Relaxed structures: In3GaN4

One point defect at a time was put into In3GaN4: N vacancy (site 3 of 4); In-on-Ga antisite; In vacancy (site 1 of 3). The perfect cell has 32 atoms. Its lattice was held, and the atoms relaxed.

A neutral N vacancy (site 3 of 4) in In3GaN4 (P3m1), 32-atom cell, spin-polarized, relaxed in PBEsol (VASP):
{"group": "P3m1", "cell": {"a": 6.896, "c": 11.24}, "sites": [["Ga", "1b", "1/3", "2/3", 0.7537], ["Ga", "3d", 0.3538, 0.1769, 0.7493], ["In", "1a", 0, 0, 0.5399], ["In", "1a", 0, 0, 0.9883], ["In", "1b", "1/3", "2/3", 0.2496], ["In", "3d", 0.3293, 0.1646, 0.2536], ["In", "3d", 0.5002, 0.0005, 0.9923], ["In", "3d", 0.5004, 0.0009, 0.5064], ["N", "1a", 0, 0, 0.1789], ["N", "1b", "1/3", "2/3", 0.4411], ["N", "1b", "1/3", "2/3", 0.9251], ["N", "3d", 0.0014, 0.5007, 0.7011], ["N", "3d", 0.3228, 0.1614, 0.4456], ["N", "3d", 0.3341, 0.1671, 0.92], ["N", "3d", 0.5011, 0.0023, 0.1837]]}

A neutral In-on-Ga antisite in In3GaN4 (P3m1), 32-atom cell, relaxed in PBEsol (VASP):
{"group": "P3m1", "cell": {"a": 6.896, "c": 11.24}, "sites": [["Ga", "3d", 0.338, 0.169, 0.7526], ["In", "1a", 0, 0, 0.5122], ["In", "1a", 0, 0, 0.9887], ["In", "1b", "1/3", "2/3", 0.2511], ["In", "1b", "1/3", "2/3", 0.7499], ["In", "3d", 0.331, 0.1655, 0.2506], ["In", "3d", 0.5016, 0.0032, 0.9949], ["In", "3d", 0.5018, 0.0035, 0.507], ["N", "1a", 0, 0, 0.1802], ["N", "1a", 0, 0, 0.7054], ["N", "1b", "1/3", "2/3", 0.4438], ["N", "1b", "1/3", "2/3", 0.9384], ["N", "3d", 0.3303, 0.1651, 0.4409], ["N", "3d", 0.3347, 0.1673, 0.9246], ["N", "3d", 0.5005, 0.0011, 0.1857], ["N", "3d", 0.5101, 0.0202, 0.6993]]}

A neutral In vacancy (site 1 of 3) in In3GaN4 (P3m1), 32-atom cell, spin-polarized, relaxed in PBEsol (VASP):
{"group": "P3m1", "cell": {"a": 6.896, "c": 11.24}, "sites": [["Ga", "1b", "1/3", "2/3", 0.7505], ["Ga", "3d", 0.3331, 0.1665, 0.7527], ["In", "1a", 0, 0, 0.5113], ["In", "1a", 0, 0, 0.9901], ["In", "3d", 0.0007, 0.5004, 0.9909], ["In", "3d", 0.329, 0.1645, 0.2518], ["In", "3d", 0.5025, 0.0051, 0.5092], ["N", "1a", 0, 0, 0.1816], ["N", "1a", 0, 0, 0.7037], ["N", "1b", "1/3", "2/3", 0.4673], ["N", "1b", "1/3", "2/3", 0.9228], ["N", "3d", 0.3316, 0.1658, 0.4423], ["N", "3d", 0.3329, 0.1664, 0.9233], ["N", "3d", 0.5009, 0.0017, 0.704], ["N", "3d", 0.5117, 0.0234, 0.1788]]}
